Relaxed structures: Zr2GeSiO8

In Zr2GeSiO8, every Zr atom was replaced by Ti, Sn or Hf. Each began in the structure of Zr2GeSiO8, and the atoms and the lattice relaxed within its symmetry.

Ti2GeSiO8 (I-4), relaxed in PBEsol (VASP):
{"group": "I-4", "cell": {"a": 4.636, "c": 10.167}, "sites": [["Ge", "2a", 0, 0, 0], ["O", "8g", 0.185, 0.7144, 0.9186], ["O", "8g", 0.1866, 0.2456, 0.3288], ["Si", "2c", 0, 0.5, 0.25], ["Ti", "2b", 0, 0, 0.5], ["Ti", "2d", 0, 0.5, 0.75]]}

Sn2GeSiO8 (I-4), relaxed in r2SCAN (VASP):
{"group": "I-4", "cell": {"a": 4.745, "c": 10.739}, "sites": [["Ge", "2a", 0, 0, 0], ["O", "8g", 0.175, 0.7231, 0.9205], ["O", "8g", 0.1752, 0.2517, 0.3266], ["Si", "2c", 0, 0.5, 0.25], ["Sn", "2b", 0, 0, 0.5], ["Sn", "2d", 0, 0.5, 0.75]]}

Ti2GeSiO8 (I-4), held on the lattice of Zr2GeSiO8, relaxed in r2SCAN (VASP):
{"group": "I-4", "cell": {"a": 4.811, "c": 10.564}, "sites": [["Ge", "2a", 0, 0, 0], ["O", "8g", 0.1864, 0.7144, 0.925], ["O", "8g", 0.1889, 0.2493, 0.3221], ["Si", "2c", 0, 0.5, 0.25], ["Ti", "2b", 0, 0, 0.5], ["Ti", "2d", 0, 0.5, 0.75]]}

Ti2GeSiO8 (I-4), held on the lattice of Zr2GeSiO8, relaxed in PBEsol (VASP):
{"group": "I-4", "cell": {"a": 4.806, "c": 10.502}, "sites": [["Ge", "2a", 0, 0, 0], ["O", "8g", 0.1872, 0.7135, 0.9237], ["O", "8g", 0.19, 0.2478, 0.3234], ["Si", "2c", 0, 0.5, 0.25], ["Ti", "2b", 0, 0, 0.5], ["Ti", "2d", 0, 0.5, 0.75]]}
